Crystal record: RbZn4P2Bi (R-3m)

This crystal was modelled from RbCd4P2As (R-3m) by replacing As by Bi, then replacing Cd by Zn.

r2SCAN: meta-GGA DFT, gave the structure
PBEsol: plane-wave DFT, relaxed for itself
PET-MAD-S 1.6: machine-learned potential, relaxed for itself

Computing times, on virtual CPUs of a shared AMD EPYC server
Method | k-points | One run
r2SCAN | 10×10×10 | 1.9 min on 1 CPU
PBEsol | 10×10×10 | 74 s on 1 CPU
r2SCAN+SOC | 10×10×10 | 1.9 min on 2 CPUs
HSE06 | 10×10×10 | 44 s on 16 CPUs
PET-MAD-S 1.6 | n/a | under 1 s on 1 CPU
One run is the wall time to compute the 8-atom cell from scratch, at fixed geometry with those k-points, plus any analysis of its bands, orbitals and charges, which differs between methods.

The formation energy's elemental references include orthorhombic P. The density of states is a broadened average over interpolated bands, and can be 20% or more from the value at the Fermi level itself.

Property | r2SCAN | PBEsol | PET-MAD-S 1.6
Formation energy (eV/atom) | −0.250 | −0.155 | −0.282
Volume per atom (Å³) | 23.46 | 22.85 | 23.38
Bulk modulus (GPa) | n/a | n/a | 47
Density of states at E_F (states/eV per atom) | 0.15 | 0.18 | n/a
Highest phonon at Γ (cm⁻¹) | 307 | 310 | 318

It has no band gap in r2SCAN, and the states at the Fermi level are mainly Zn s, Zn p and Bi p. It has none in HSE06 either.

At 0 K, r2SCAN finds no imaginary vibration at the zone centre.

The crystal is trigonal (R-3m). Its primitive cell in JSON:
{"lattice_angstrom": [[-2.072, -3.5888, 0.0], [-4.144, 0.0, 0.0], [2.072, -1.1963, -12.6168]], "species": ["P", "P", "Bi", "Rb", "Zn", "Zn", "Zn", "Zn"], "fractional": [[0.2665, 0.467, 0.2005], [0.7335, 0.533, 0.7995], [0.5, 0.0, 0.5], [0.0, 0.0, 0.0], [0.2042, 0.5916, 0.3874], [0.7958, 0.4084, 0.6126], [0.4083, 0.1833, 0.775], [0.5917, 0.8167, 0.225]]}